ZrPd2P2 (P-3m1)

The starting structure is a calculated one, made by putting other elements into a structure from the Materials Project or the Crystallography Open Database and relaxing it with the learned potential PET-OMat.

The geometry is from r2SCAN (our DFT code, 500 eV cutoff) under symmetry constraints. Values from the hybrid HSE06 (our DFT code) follow a separate relaxation.

Computing times, on virtual CPUs of a shared Intel Xeon server
Method | k-points | One run
r2SCAN (our DFT code) | 12×12×6 | 70 s on 1 CPU
LAK (VASP) | 12×12×6 | not given
MS-B86bl (VASP) | 12×12×6 | not given
HSEsol (our DFT code) | 10×10×5 | 66 s on 4 CPUs
HSE06 (our DFT code) | 10×10×5 | 67 s on 4 CPUs
PBEsol+DMFT (w2dynamics) | 14×14×8 | not given
One run is the wall time to compute the 5-atom cell from scratch, at fixed geometry with those k-points, plus any analysis of its bands, orbitals and charges, which differs between methods. DMFT's k-points and times are for primitive cells, which can have fewer atoms, and one run covers its bands and all the iterations of its loop.

The formation energy's elemental references include orthorhombic P. The plasma energy is the unscreened one, from the bands' slopes on the Fermi surface, which was sampled on a fine grid of its own, and not on the k-mesh. It is not the plasmon's energy, which is shifted by transitions between bands. Among metals that have been measured, Drude fits to optical data mostly come within 10% of such values for simple and noble metals. They are up to about 40% lower for transition metals and their compounds, and lower still for strongly correlated ones. The mean over directions is a root mean square. The resistivity is only the part that phonons cause in a perfect, ordered crystal, by the Boltzmann equation with harmonic phonons and no thermal expansion. In tests, half of 74 compounds measured 1.1 to 2 times r2SCAN's value, or 1.2 to 2.1 times PBEsol's, in part from their defects. A quarter measured more, carbides often several times as much, and a few about a third less than was computed. The mean over directions is the inverse of the mean conductivity, and is near a polycrystal's value. HSE06 tends to make a metal's bands too wide and its moments too large, so a GGA is often nearer to measurement.

The crystal is trigonal (P-3m1). Its primitive cell in fractional coordinates:
a, b, c = 3.9, 3.9, 6.285 Å; α, β, γ = 90°, 90°, 120°
P 0.3333 0.6667 0.7587
P 0.6667 0.3333 0.2413
Zr 0 0 0
Pd 0.3333 0.6667 0.3586
Pd 0.6667 0.3333 0.6414

Method | Formation energy (eV/atom) | Volume per atom (Å³) | Resistivity from phonons at 300 K (mean over directions), in μΩ cm | Drude plasma energy (mean over directions), in eV
r2SCAN | −0.909 | 16.56 | 24.0 | 5.77
HSE06 | −0.963 | 16.35 | n/a | n/a

It has no band gap in r2SCAN, and the states at the Fermi level are mainly P p and Pd d. It has none in HSEsol or HSE06 either. Dynamical mean-field theory (PBEsol+DMFT in w2dynamics; U = 5.1 eV and J = 0.7 eV on Pd d; a static U of 2 eV on P p) describes the paramagnet at 600 K. Such results depend on U and J, and some true Mott insulators stay metals. The paramagnet is a Fermi liquid. It has a mass enhancement of 1.0 and no large unscreened d moment.

At 0 K, r2SCAN finds no imaginary vibration in a supercell of 160 atoms.